Orthorhombic Ge2ZrHfO6 from first principles

Ge2ZrHfO6 was derived from Ge2ZrTiO6 (Amm2; itself made from PbZrO3 by substitution) by replacing Ti by Hf.

r2SCAN: meta-GGA DFT (VASP), gave the structure
PBE: plane-wave DFT (VASP), relaxed for itself
MACE-MPA-0: machine-learned potential, relaxed for itself
LDA: plane-wave DFT (GPAW), at the r2SCAN geometry

Computing times, on virtual CPUs of a shared server
Method | k-points | One run
r2SCAN (VASP) | 5×8×8 | not given
r2SCAN (GPAW) | 5×8×8 | 6.3 min on 8 CPUs
PBE (VASP) | 5×8×8 | not given
LDA (GPAW) | 5×8×8 | 9.7 min on 2 CPUs
SCAN (VASP) | 5×8×8 | not given
MACE-MPA-0 | n/a | under 1 s on 1 CPU
One run is the wall time to compute the 10-atom cell from scratch, at fixed geometry with those k-points, plus any analysis of its bands, orbitals and charges, which differs between methods.

A machine-learned potential finds that this structure, once disturbed, distorts and gains at least 82 meV per atom.

The crystal is orthorhombic (Amm2). Its primitive cell in extended XYZ format, in Å:
10
Lattice="8.0003 0 0 0 2.8949 3.0133 0 -2.8949 3.0133" pbc="T T T"
O 0 -1.575 1.848
O 0 1.575 1.848
O 6.02 0 3.552
O 4 -1.583 1.84
O 4 1.583 1.84
O 1.98 0 3.552
Hf 0 0 3.053
Ge 6.023 0 5.427
Ge 1.977 0 5.427
Zr 4 0 3.036

Hf has 6 O at 1.98 to 2.24 Å; Zr has 6 O at 1.98 to 2.24 Å.

Band gap (eV): r2SCAN gives 2.81, PBE gives 2.52, LDA gives 2.43
Formation energy (eV/atom): r2SCAN gives −2.575, PBE gives −2.392, MACE-MPA-0 gives −2.496
Volume per atom (Å³): r2SCAN gives 13.96, PBE gives 14.34, MACE-MPA-0 gives 14.54
Harmonic-mean electron mass (m_e): r2SCAN gives 0.559, PBE gives 0.586
Harmonic-mean hole mass (m_e): r2SCAN gives 0.80, PBE gives 0.85

In r2SCAN the gap is indirect; the valence edge is mainly O p and Ge s.

At 0 K, MACE-MPA-0 finds it unstable, with imaginary vibration at the zone centre (down to 233i cm⁻¹).